Relaxed structures: CuP2O4H4

One point defect at a time was put into CuP2O4H4: O vacancy (site 2 of 2); H interstitial. The perfect cell has 44 atoms. Its lattice was held, and the atoms relaxed.

CuP2O4H4 (P21/c), spin-polarized, relaxed in r2SCAN+D3(BJ):
{"group": "P2_1/c", "cell": {"a": 7.035, "b": 5.275, "c": 6.159, "beta": 98.16}, "sites": [["Cu", "2a", 0, 0, 0], ["H", "4e", 0.3043, 0.0818, 0.4626], ["H", "4e", 0.4367, 0.5214, 0.2995], ["O", "4e", 0.1034, 0.1016, 0.7331], ["O", "4e", 0.2381, 0.674, 0.6041], ["P", "4e", 0.2661, 0.545, 0.1519]]}

CuP2O4H4 (P21/c), spin-polarized, relaxed in rVV10:
{"group": "P2_1/c", "cell": {"a": 7.037, "b": 5.393, "c": 6.252, "beta": 98.64}, "sites": [["Cu", "2a", 0, 0, 0], ["H", "4e", 0.3014, 0.0764, 0.4614], ["H", "4e", 0.4432, 0.5221, 0.2971], ["O", "4e", 0.1053, 0.0996, 0.7342], ["O", "4e", 0.2426, 0.6726, 0.6087], ["P", "4e", 0.2689, 0.5472, 0.1524]]}

A neutral O vacancy (site 2 of 2) in CuP2O4H4 (P21/c), 44-atom cell, spin-polarized, relaxed in r2SCAN+D3(BJ):
43
Lattice="-0.8958 5.2748 6.0934 -0.8958 -5.2748 6.0934 6.1389 0 6.1187" pbc="T T T"
H 1.707 0.442 2.783
Cu -0.427 -2.644 3.083
O 1.125 -1.68 3.716
P 1.278 -0.189 3.958
O 0.068 0.611 4.434
H 2.354 -0.037 4.848
H 1.31 -3.077 5.915
H 1.327 2.171 5.957
Cu -0.876 5.237 6.111
O 0.682 -0.862 6.611
O 0.7 4.32 6.791
P 0.89 -2.308 7.014
P 0.878 2.849 7.106
H 2.942 0.213 7.403
O -0.325 2.053 7.595
O -0.268 -3.05 7.657
O 5.209 -0.487 7.783
H 1.994 -2.305 7.897
H 1.954 2.741 8.001
P 4.024 0.329 8.296
O 4.213 1.804 8.576
H 0.729 -0.011 8.845
Cu -1.259 -2.42 9.233
H 3.582 -0.335 9.448
P 0.07 -0.649 9.916
H 2.462 2.619 10.321
H 2.463 -2.8 10.359
O -0.787 0.462 10.594
H 1.203 -0.906 10.732
O 4.725 -2.101 10.81
O 4.72 3.261 10.886
P 3.516 -2.893 11.29
P 3.477 2.469 11.277
O 3.629 0.985 11.547
O 3.692 -4.366 11.591
Cu 5.216 0.055 12.149
H 3.037 -2.218 12.422
H 2.976 3.109 12.423
H 1.953 0.215 13.374
O 4.228 -0.499 13.748
P 3.031 0.285 14.271
O 3.226 1.749 14.621
H 2.588 -0.417 15.405

A neutral O vacancy (site 2 of 2) in CuP2O4H4 (P21/c), 44-atom cell, spin-polarized, relaxed in rVV10:
43
Lattice="-0.9285 5.3927 6.1831 -0.9285 -5.3927 6.1831 6.1087 0 6.1713" pbc="T T T"
H 1.673 0.437 2.812
Cu -0.44 -2.696 3.127
O 1.137 -1.718 3.786
P 1.278 -0.199 4.012
O 0.059 0.615 4.511
H 2.379 -0.041 4.891
H 1.208 -3.112 5.938
H 1.289 2.24 6.036
Cu -0.911 5.352 6.21
O 0.679 -0.87 6.745
O 0.695 4.42 6.908
P 0.875 -2.358 7.09
P 0.864 2.921 7.209
H 2.86 0.208 7.499
O -0.35 2.109 7.711
O -0.273 -3.112 7.788
H 2.037 -2.393 7.913
O 5.159 -0.493 7.865
H 1.961 2.807 8.097
P 3.961 0.342 8.386
O 4.142 1.844 8.642
H 0.674 -0.011 8.981
Cu -1.306 -2.467 9.367
H 3.544 -0.318 9.567
P 0.019 -0.665 10.061
H 2.374 -2.849 10.514
H 2.363 2.654 10.452
O -0.825 0.468 10.769
O 4.673 -2.162 10.939
H 1.165 -0.95 10.875
O 4.648 3.322 11.006
P 3.451 -2.964 11.435
P 3.397 2.504 11.405
O 3.605 -4.468 11.709
O 3.546 0.993 11.663
Cu 5.157 0.058 12.302
H 3.008 -2.291 12.599
H 2.912 3.141 12.575
H 1.837 0.239 13.551
O 4.137 -0.496 13.921
P 2.929 0.312 14.449
O 3.122 1.802 14.787
H 2.501 -0.389 15.606

A neutral H interstitial in CuP2O4H4 (P21/c), 44-atom cell, spin-polarized, relaxed in r2SCAN+D3(BJ):
45
Lattice="-0.8958 5.2748 6.0934 -0.8958 -5.2748 6.0934 6.1389 0 6.1187" pbc="T T T"
H -0.213 0.479 1.672
H 1.823 0.483 2.999
O 1.171 -1.691 3.726
P 1.325 -0.233 4.104
O 0.102 0.543 4.573
H 2.362 -0.147 5.044
H 1.087 -3.249 5.835
H 1.324 2.278 5.87
O 0.627 4.432 6.635
O 0.621 -1.091 6.759
P 0.725 -2.583 7.011
P 0.839 2.973 6.989
H 3.002 -0.003 7.335
O -0.353 2.165 7.494
O -0.514 -3.297 7.561
H 1.809 -2.776 7.884
H 1.889 2.914 7.918
O 5.285 -0.269 8.006
P 3.879 0.319 8.38
H 1.189 0.304 8.738
O 3.893 1.793 8.656
Cu -1.267 2.564 9.198
H 3.486 -0.465 9.468
O 0.279 -1.687 9.711
P 0.584 -0.216 9.896
O -0.578 0.699 10.233
H 2.439 -2.721 10.333
H 2.37 2.644 10.609
O 4.724 -2.133 10.809
H 1.581 -0.104 10.881
O 4.672 3.287 10.872
P 3.485 -2.904 11.253
P 3.498 2.473 11.427
O 3.623 -4.39 11.521
O 3.69 0.984 11.618
Cu 5.234 -0.033 12.262
H 3.029 -2.265 12.417
H 3.148 3.08 12.641
H 1.956 0.175 13.383
O 4.197 -0.591 13.833
P 3.01 0.239 14.31
O 3.24 1.701 14.639
Cu 4.705 -2.519 15.289
H 2.509 -0.432 15.437
Cu 4.369 -0.142 17.783

A neutral H interstitial in CuP2O4H4 (P21/c), 44-atom cell, spin-polarized, relaxed in rVV10:
45
Lattice="-0.9285 5.3927 6.1831 -0.9285 -5.3927 6.1831 6.1087 0 6.1713" pbc="T T T"
H -0.21 0.536 1.701
H 1.814 0.461 3.033
O 1.182 -1.741 3.793
P 1.327 -0.255 4.159
O 0.096 0.542 4.637
H 2.381 -0.164 5.099
H 1.039 -3.289 5.917
H 1.281 2.337 5.939
Cu -0.935 -0.029 6.235
O 0.61 4.522 6.73
O 0.621 -1.102 6.881
P 0.707 -2.62 7.116
P 0.818 3.037 7.08
H 2.94 -0.026 7.436
O -0.385 2.215 7.6
O -0.548 -3.34 7.684
H 1.809 -2.83 7.983
H 1.886 2.982 8.006
O 5.263 -0.235 8.074
P 3.83 0.334 8.475
O 3.81 1.833 8.733
H 1.117 0.303 8.86
Cu -1.319 2.621 9.327
H 3.479 -0.454 9.592
O 0.248 -1.721 9.874
P 0.552 -0.226 10.049
O -0.616 0.704 10.424
H 2.338 -2.803 10.474
H 2.263 2.694 10.747
O 4.653 -2.19 10.924
H 1.586 -0.116 11.014
O 4.59 3.361 10.991
P 3.41 -2.986 11.383
O 3.55 -4.5 11.633
P 3.41 2.519 11.559
O 3.603 1.005 11.73
H 2.975 -2.358 12.577
H 3.081 3.119 12.797
H 1.838 0.186 13.545
O 4.105 -0.596 13.999
P 2.904 0.254 14.476
O 3.128 1.743 14.796
Cu 4.616 -2.56 15.48
H 2.411 -0.415 15.623
Cu 4.273 -0.151 18.02
